Relaxed structures: SiC

In strained SiC, one Si atom in 16 (site 2 of 2) was replaced by P or Sb. All runs used one cell of 32 atoms, in which the atoms and the lattice normal to the strained plane relaxed.

SiC (P63mc), under +1.2% of biaxial strain in the (0001) plane, relaxed in PBE (GPAW):
{"group": "P6_3mc", "cell": {"a": 3.131, "c": 10.131}, "sites": [["C", "2a", 0, 0, 0.0002], ["C", "2b", "1/3", "2/3", 0.2495], ["Si", "2a", 0, 0, 0.1882], ["Si", "2b", "1/3", "2/3", 0.4381]]}

P substituting for Si (site 2 of 2) in SiC (P63mc), under +1.2% of biaxial strain in the (0001) plane, 1 in 16, relaxed in PBE (GPAW):
{"group": "P3m1", "cell": {"a": 6.262, "c": 10.081}, "sites": [["C", "1a", 0, 0, 0.4942], ["C", "1a", 0, 0, 0], ["C", "1b", "1/3", "2/3", 0.2507], ["C", "1c", "2/3", "1/3", 0.7506], ["C", "3d", 0.1661, 0.3323, 0.7496], ["C", "3d", 0.3262, 0.1631, 0.2524], ["C", "3d", 0.5, 0.0001, 0.0008], ["C", "3d", 0.5001, 0.0003, 0.5004], ["P", "1a", 0, 0, 0.3125], ["Si", "1a", 0, 0, 0.8113], ["Si", "1b", "1/3", "2/3", 0.0618], ["Si", "1c", "2/3", "1/3", 0.5619], ["Si", "3d", 0.0036, 0.5018, 0.3137], ["Si", "3d", 0.1676, 0.3353, 0.5607], ["Si", "3d", 0.3325, 0.1663, 0.0608], ["Si", "3d", 0.5002, 0.0005, 0.8113]]}

Sb substituting for Si (site 2 of 2) in SiC (P63mc), under +1.2% of biaxial strain in the (0001) plane, 1 in 16, relaxed in PBE (GPAW):
{"group": "P3m1", "cell": {"a": 6.262, "c": 10.23}, "sites": [["C", "1a", 0, 0, 0.0012], ["C", "1a", 0, 0, 0.5177], ["C", "1b", "1/3", "2/3", 0.2487], ["C", "1c", "2/3", "1/3", 0.7501], ["C", "3d", 0.0009, 0.5005, 0.9978], ["C", "3d", 0.1674, 0.3349, 0.752], ["C", "3d", 0.3582, 0.1791, 0.244], ["C", "3d", 0.5002, 0.0004, 0.4998], ["Sb", "1a", 0, 0, 0.3142], ["Si", "1a", 0, 0, 0.8123], ["Si", "1b", "1/3", "2/3", 0.06], ["Si", "1c", "2/3", "1/3", 0.5627], ["Si", "3d", 0.0002, 0.5001, 0.812], ["Si", "3d", 0.0019, 0.5009, 0.3127], ["Si", "3d", 0.1693, 0.3386, 0.5664], ["Si", "3d", 0.3382, 0.1691, 0.0571]]}
